Relaxed structures: Ga

The outermost plane of Ga on both faces of a (010) film of Ga was replaced by Al or In. The film has 6 atoms in its cell. They relaxed, at the in-plane lattice that an earlier step gave it.

A (010) film of Ga, about 12 Å thick, relaxed in PBEsol (GPAW):
6
Lattice="3.2465 0 0 0 2.7781 0 0 0 22.8599" pbc="T T F"
Ga 0.812 0 6.325
Ga 2.435 1.389 8.295
Ga 0.812 1.389 10.456
Ga 2.435 0 12.404
Ga 0.812 0 14.565
Ga 2.435 1.389 16.535

A (010) film of Ga, about 12 Å thick, relaxed in PBEsol+D4 (our DFT code):
6
Lattice="3.2465 0 0 0 2.7781 0 0 0 22.8599" pbc="T T F"
Ga 0.812 0 6.453
Ga 2.435 1.389 8.382
Ga 0.812 1.389 10.491
Ga 2.435 0 12.369
Ga 0.812 0 14.478
Ga 2.435 1.389 16.407

A (010) film of Ga, about 12 Å thick, relaxed in r2SCAN (our DFT code):
6
Lattice="3.2465 0 0 0 2.7781 0 0 0 22.8599" pbc="T T F"
Ga 0.812 0 6.342
Ga 2.435 1.389 8.31
Ga 0.812 1.389 10.463
Ga 2.435 0 12.397
Ga 0.812 0 14.55
Ga 2.435 1.389 16.518

A (010) film of Ga, about 12 Å thick, with Al for the outermost Ga, relaxed in PBEsol (GPAW) (doubtful):
6
Lattice="3.2465 0 0 0 2.7781 0 0 0 23.1391" pbc="T T F"
Al 0.812 0 6.541
Ga 2.435 1.389 8.461
Ga 0.812 1.389 10.607
Ga 2.435 0 12.532
Ga 0.812 0 14.678
Al 2.435 1.389 16.598

A (010) film of Ga, about 12 Å thick, with Al for the outermost Ga, relaxed in PBEsol+D4 (our DFT code):
6
Lattice="3.2465 0 0 0 2.7781 0 0 0 23.1391" pbc="T T F"
Al 0.812 0 6.638
Ga 2.435 1.389 8.524
Ga 0.812 1.389 10.634
Ga 2.435 0 12.505
Ga 0.812 0 14.615
Al 2.435 1.389 16.501

A (010) film of Ga, about 12 Å thick, with Al for the outermost Ga, relaxed in r2SCAN (our DFT code):
6
Lattice="3.2465 0 0 0 2.7781 0 0 0 23.1391" pbc="T T F"
Al 0.812 0 6.579
Ga 2.435 1.389 8.466
Ga 0.812 1.389 10.61
Ga 2.435 0 12.529
Ga 0.812 0 14.673
Al 2.435 1.389 16.561

A (010) film of Ga, about 12 Å thick, with In for the outermost Ga, relaxed in PBEsol (GPAW):
6
Lattice="3.2465 0 0 0 2.7781 0 0 0 23.1391" pbc="T T F"
In 0.812 0 6.219
Ga 2.435 1.389 8.496
Ga 0.812 1.389 10.64
Ga 2.435 0 12.499
Ga 0.812 0 14.643
In 2.435 1.389 16.92

A (010) film of Ga, about 12 Å thick, with In for the outermost Ga, relaxed in PBEsol+D4 (our DFT code):
6
Lattice="3.2465 0 0 0 2.7781 0 0 0 23.1391" pbc="T T F"
In 0.812 0 6.325
Ga 2.435 1.389 8.575
Ga 0.812 1.389 10.669
Ga 2.435 0 12.47
Ga 0.812 0 14.565
In 2.435 1.389 16.814

A (010) film of Ga, about 12 Å thick, with In for the outermost Ga, relaxed in r2SCAN (our DFT code):
6
Lattice="3.2465 0 0 0 2.7781 0 0 0 23.1391" pbc="T T F"
In 0.812 0 6.191
Ga 2.435 1.389 8.505
Ga 0.812 1.389 10.646
Ga 2.435 0 12.493
Ga 0.812 0 14.634
In 2.435 1.389 16.949
